Relaxed structures: Sb4SSeTe4

In Sb4SSeTe4, every Sb atom was replaced by Sc, In or Bi. Each began in the structure of Sb4SSeTe4, and the atoms and the lattice relaxed within its symmetry.

Sb4SSeTe4 (Pm), relaxed in r2SCAN+D3(BJ) (our DFT code):
{"group": "Pm", "cell": {"a": 7.258, "b": 4.178, "c": 10.252, "beta": 103.32}, "sites": [["S", "1b", 0.7314, 0.5, 0.6624], ["Sb", "1a", 0.4026, 0, 0.2055], ["Sb", "1a", 0.6112, 0, 0.7994], ["Sb", "1b", 0.0856, 0.5, 0.7804], ["Sb", "1b", 0.8906, 0.5, 0.1898], ["Se", "1a", 0.2088, 0, 0.6414], ["Te", "1a", 0.7867, 0, 0.3702], ["Te", "1a", 0.9976, 0, 0.9903], ["Te", "1b", 0.2875, 0.5, 0.3723], ["Te", "1b", 0.498, 0.5, 0.9882]]}

Sb4SSeTe4 (Pm), relaxed in rVV10 (our DFT code):
{"group": "Pm", "cell": {"a": 7.426, "b": 4.29, "c": 10.183, "beta": 103.75}, "sites": [["S", "1b", 0.7272, 0.5, 0.6512], ["Sb", "1a", 0.4032, 0, 0.2105], ["Sb", "1a", 0.6044, 0, 0.7916], ["Sb", "1b", 0.0809, 0.5, 0.7772], ["Sb", "1b", 0.8935, 0.5, 0.1984], ["Se", "1a", 0.2099, 0, 0.633], ["Te", "1a", 0.791, 0, 0.3804], ["Te", "1a", 0.998, 0, 0.9898], ["Te", "1b", 0.2931, 0.5, 0.382], ["Te", "1b", 0.4988, 0.5, 0.9857]]}

Sb4SSeTe4 (Pm), relaxed in BEEF-vdW (VASP):
{"group": "Pm", "cell": {"a": 7.459, "b": 4.249, "c": 10.641, "beta": 102.64}, "sites": [["S", "1b", 0.743, 0.5, 0.6721], ["Sb", "1a", 0.4029, 0, 0.2118], ["Sb", "1a", 0.6279, 0, 0.8113], ["Sb", "1b", 0.0859, 0.5, 0.7737], ["Sb", "1b", 0.8805, 0.5, 0.1802], ["Se", "1a", 0.2036, 0, 0.6417], ["Te", "1a", 0.779, 0, 0.3613], ["Te", "1a", 0.9967, 0, 0.9908], ["Te", "1b", 0.2778, 0.5, 0.3672], ["Te", "1b", 0.5028, 0.5, 0.99]]}

Sb4SSeTe4 (Pm), relaxed in LDA (CP2K):
{"group": "Pm", "cell": {"a": 7.223, "b": 4.172, "c": 9.817, "beta": 104.04}, "sites": [["S", "1b", 0.7194, 0.5, 0.6433], ["Sb", "1a", 0.402, 0, 0.2053], ["Sb", "1a", 0.6007, 0, 0.7846], ["Sb", "1b", 0.0875, 0.5, 0.7825], ["Sb", "1b", 0.8991, 0.5, 0.2064], ["Se", "1a", 0.209, 0, 0.6285], ["Te", "1a", 0.7926, 0, 0.3886], ["Te", "1a", 0.9967, 0, 0.9898], ["Te", "1b", 0.2965, 0.5, 0.3864], ["Te", "1b", 0.4965, 0.5, 0.9845]]}

Sc4SSeTe4 (Pm), relaxed in r2SCAN+D3(BJ) (our DFT code):
{"group": "Pm", "cell": {"a": 6.958, "b": 4.019, "c": 10.097, "beta": 103.21}, "sites": [["S", "1b", 0.7294, 0.5, 0.6864], ["Sc", "1a", 0.3968, 0, 0.1875], ["Sc", "1a", 0.6028, 0, 0.7905], ["Sc", "1b", 0.0924, 0.5, 0.793], ["Sc", "1b", 0.8947, 0.5, 0.1892], ["Se", "1a", 0.2241, 0, 0.671], ["Te", "1a", 0.7822, 0, 0.3503], ["Te", "1a", 0.9976, 0, 0.9934], ["Te", "1b", 0.2827, 0.5, 0.348], ["Te", "1b", 0.4972, 0.5, 0.9907]]}

Sc4SSeTe4 (Pm), relaxed in rVV10 (our DFT code):
{"group": "Pm", "cell": {"a": 7.033, "b": 4.063, "c": 10.138, "beta": 103.28}, "sites": [["S", "1b", 0.7286, 0.5, 0.6837], ["Sc", "1a", 0.3977, 0, 0.1895], ["Sc", "1a", 0.6026, 0, 0.7877], ["Sc", "1b", 0.091, 0.5, 0.7907], ["Sc", "1b", 0.8951, 0.5, 0.1914], ["Se", "1a", 0.2231, 0, 0.6676], ["Te", "1a", 0.7832, 0, 0.354], ["Te", "1a", 0.9976, 0, 0.9936], ["Te", "1b", 0.2838, 0.5, 0.3513], ["Te", "1b", 0.4972, 0.5, 0.9905]]}

Sc4SSeTe4 (Pm), relaxed in BEEF-vdW (VASP):
{"group": "Pm", "cell": {"a": 7.049, "b": 4.072, "c": 10.606, "beta": 102.7}, "sites": [["S", "1b", 0.7336, 0.5, 0.6997], ["Sc", "1a", 0.3946, 0, 0.1816], ["Sc", "1a", 0.6057, 0, 0.7978], ["Sc", "1b", 0.0942, 0.5, 0.7991], ["Sc", "1b", 0.8923, 0.5, 0.1825], ["Se", "1a", 0.2286, 0, 0.6826], ["Te", "1a", 0.778, 0, 0.3369], ["Te", "1a", 0.9982, 0, 0.9936], ["Te", "1b", 0.2778, 0.5, 0.3351], ["Te", "1b", 0.4969, 0.5, 0.9912]]}

Sc4SSeTe4 (Pm), relaxed in LDA (CP2K):
{"group": "Pm", "cell": {"a": 6.82, "b": 3.942, "c": 9.886, "beta": 103.21}, "sites": [["S", "1b", 0.7278, 0.5, 0.6817], ["Sc", "1a", 0.3973, 0, 0.1882], ["Sc", "1a", 0.6029, 0, 0.7899], ["Sc", "1b", 0.092, 0.5, 0.7927], ["Sc", "1b", 0.8946, 0.5, 0.1898], ["Se", "1a", 0.2224, 0, 0.666], ["Te", "1a", 0.7839, 0, 0.3552], ["Te", "1a", 0.9976, 0, 0.9935], ["Te", "1b", 0.2842, 0.5, 0.3526], ["Te", "1b", 0.4972, 0.5, 0.9904]]}

In4SSeTe4 (Pm), relaxed in rVV10 (our DFT code):
{"group": "Pm", "cell": {"a": 7.421, "b": 4.215, "c": 10.011, "beta": 105.52}, "sites": [["In", "1a", 0.4001, 0, 0.1971], ["In", "1a", 0.5835, 0, 0.7767], ["In", "1b", 0.0636, 0.5, 0.7766], ["In", "1b", 0.8968, 0.5, 0.2228], ["S", "1b", 0.7025, 0.5, 0.6562], ["Se", "1a", 0.2046, 0, 0.6465], ["Te", "1a", 0.0315, 0, 0.9862], ["Te", "1a", 0.7815, 0, 0.3789], ["Te", "1b", 0.2875, 0.5, 0.36], ["Te", "1b", 0.5483, 0.5, 0.999]]}

In4SSeTe4 (Pm), relaxed in BEEF-vdW (VASP):
{"group": "Pm", "cell": {"a": 7.449, "b": 4.196, "c": 10.795, "beta": 106.12}, "sites": [["In", "1a", 0.3919, 0, 0.1887], ["In", "1a", 0.5796, 0, 0.7883], ["In", "1b", 0.0654, 0.5, 0.7857], ["In", "1b", 0.8891, 0.5, 0.2173], ["S", "1b", 0.7046, 0.5, 0.6801], ["Se", "1a", 0.2064, 0, 0.6639], ["Te", "1a", 0.0492, 0, 0.9814], ["Te", "1a", 0.7703, 0, 0.3586], ["Te", "1b", 0.2783, 0.5, 0.3376], ["Te", "1b", 0.5652, 0.5, 0.9982]]}

In4SSeTe4 (Pm), relaxed in LDA (CP2K):
{"group": "Pm", "cell": {"a": 7.12, "b": 4.118, "c": 9.504, "beta": 104.6}, "sites": [["In", "1a", 0.4033, 0, 0.2011], ["In", "1a", 0.5992, 0, 0.778], ["In", "1b", 0.0847, 0.5, 0.7816], ["In", "1b", 0.8991, 0.5, 0.2086], ["S", "1b", 0.7163, 0.5, 0.6544], ["Se", "1a", 0.2134, 0, 0.6436], ["Te", "1a", 0.7903, 0, 0.3765], ["Te", "1a", 0.9986, 0, 0.993], ["Te", "1b", 0.2922, 0.5, 0.3696], ["Te", "1b", 0.5029, 0.5, 0.9937]]}

Bi4SSeTe4 (Pm), relaxed in r2SCAN+D3(BJ) (our DFT code):
{"group": "Pm", "cell": {"a": 7.434, "b": 4.294, "c": 10.401, "beta": 103.66}, "sites": [["Bi", "1a", 0.4004, 0, 0.1994], ["Bi", "1a", 0.6005, 0, 0.7865], ["Bi", "1b", 0.0909, 0.5, 0.7863], ["Bi", "1b", 0.899, 0.5, 0.2018], ["S", "1b", 0.7217, 0.5, 0.6579], ["Se", "1a", 0.2136, 0, 0.6421], ["Te", "1a", 0.7886, 0, 0.3747], ["Te", "1a", 0.9965, 0, 0.9916], ["Te", "1b", 0.292, 0.5, 0.3725], ["Te", "1b", 0.4968, 0.5, 0.9871]]}

Bi4SSeTe4 (Pm), relaxed in rVV10 (our DFT code):
{"group": "Pm", "cell": {"a": 7.596, "b": 4.386, "c": 10.315, "beta": 104.08}, "sites": [["Bi", "1a", 0.402, 0, 0.2048], ["Bi", "1a", 0.5994, 0, 0.781], ["Bi", "1b", 0.089, 0.5, 0.7821], ["Bi", "1b", 0.9006, 0.5, 0.2082], ["S", "1b", 0.7187, 0.5, 0.6477], ["Se", "1a", 0.2106, 0, 0.6325], ["Te", "1a", 0.7911, 0, 0.3847], ["Te", "1a", 0.9962, 0, 0.9913], ["Te", "1b", 0.2955, 0.5, 0.3821], ["Te", "1b", 0.4968, 0.5, 0.9857]]}

Bi4SSeTe4 (Pm), relaxed in BEEF-vdW (VASP):
{"group": "Pm", "cell": {"a": 7.577, "b": 4.377, "c": 10.804, "beta": 103.27}, "sites": [["Bi", "1a", 0.3986, 0, 0.1971], ["Bi", "1a", 0.6033, 0, 0.7919], ["Bi", "1b", 0.0919, 0.5, 0.7887], ["Bi", "1b", 0.896, 0.5, 0.1958], ["S", "1b", 0.7263, 0.5, 0.6675], ["Se", "1a", 0.2169, 0, 0.6491], ["Te", "1a", 0.7857, 0, 0.3652], ["Te", "1a", 0.9972, 0, 0.9919], ["Te", "1b", 0.2868, 0.5, 0.3644], ["Te", "1b", 0.4973, 0.5, 0.9883]]}

Bi4SSeTe4 (Pm), relaxed in LDA (CP2K):
{"group": "Pm", "cell": {"a": 7.395, "b": 4.271, "c": 9.946, "beta": 104.21}, "sites": [["Bi", "1a", 0.4026, 0, 0.2066], ["Bi", "1a", 0.5987, 0, 0.78], ["Bi", "1b", 0.0896, 0.5, 0.782], ["Bi", "1b", 0.9013, 0.5, 0.2107], ["S", "1b", 0.716, 0.5, 0.6395], ["Se", "1a", 0.209, 0, 0.6268], ["Te", "1a", 0.7932, 0, 0.3913], ["Te", "1a", 0.996, 0, 0.9904], ["Te", "1b", 0.2973, 0.5, 0.3882], ["Te", "1b", 0.4963, 0.5, 0.9846]]}

In4SSeTe4 (Pm), held on the lattice of Sb4SSeTe4, relaxed in r2SCAN+D3(BJ) (our DFT code):
{"group": "Pm", "cell": {"a": 7.25, "b": 4.177, "c": 10.269, "beta": 103.35}, "sites": [["In", "1a", 0.389, 0, 0.1896], ["In", "1a", 0.5888, 0, 0.7864], ["In", "1b", 0.0731, 0.5, 0.7853], ["In", "1b", 0.8845, 0.5, 0.2144], ["S", "1b", 0.7167, 0.5, 0.6757], ["Se", "1a", 0.2201, 0, 0.6632], ["Te", "1a", 0.0407, 0, 0.9853], ["Te", "1a", 0.7621, 0, 0.3603], ["Te", "1b", 0.2693, 0.5, 0.3412], ["Te", "1b", 0.5557, 0.5, 0.9987]]}

In4SSeTe4 (Pm), held on the lattice of Sb4SSeTe4, relaxed in rVV10 (our DFT code):
{"group": "Pm", "cell": {"a": 7.425, "b": 4.287, "c": 10.2, "beta": 103.74}, "sites": [["In", "1a", 0.3924, 0, 0.1908], ["In", "1a", 0.588, 0, 0.7785], ["In", "1b", 0.0683, 0.5, 0.7784], ["In", "1b", 0.8868, 0.5, 0.2286], ["S", "1b", 0.7116, 0.5, 0.663], ["Se", "1a", 0.2162, 0, 0.6509], ["Te", "1a", 0.0363, 0, 0.9819], ["Te", "1a", 0.7664, 0, 0.3769], ["Te", "1b", 0.275, 0.5, 0.3485], ["Te", "1b", 0.5589, 0.5, 0.0026]]}

In4SSeTe4 (Pm), held on the lattice of Sb4SSeTe4, relaxed in BEEF-vdW (VASP):
{"group": "Pm", "cell": {"a": 7.456, "b": 4.247, "c": 10.66, "beta": 102.66}, "sites": [["In", "1a", 0.3803, 0, 0.1889], ["In", "1a", 0.5918, 0, 0.7891], ["In", "1b", 0.0786, 0.5, 0.7885], ["In", "1b", 0.8759, 0.5, 0.2122], ["S", "1b", 0.7277, 0.5, 0.6826], ["Se", "1a", 0.2288, 0, 0.6673], ["Te", "1a", 0.0503, 0, 0.985], ["Te", "1a", 0.7479, 0, 0.3531], ["Te", "1b", 0.2553, 0.5, 0.3358], ["Te", "1b", 0.5634, 0.5, 0.9975]]}

In4SSeTe4 (Pm), held on the lattice of Sb4SSeTe4, relaxed in LDA (CP2K):
{"group": "Pm", "cell": {"a": 7.223, "b": 4.168, "c": 9.839, "beta": 104.0}, "sites": [["In", "1a", 0.398, 0, 0.1951], ["In", "1a", 0.5919, 0, 0.7823], ["In", "1b", 0.0707, 0.5, 0.7813], ["In", "1b", 0.8925, 0.5, 0.2123], ["S", "1b", 0.7115, 0.5, 0.6631], ["Se", "1a", 0.2132, 0, 0.6544], ["Te", "1a", 0.0251, 0, 0.989], ["Te", "1a", 0.7783, 0, 0.3699], ["Te", "1b", 0.2813, 0.5, 0.3547], ["Te", "1b", 0.5376, 0.5, 0.9978]]}
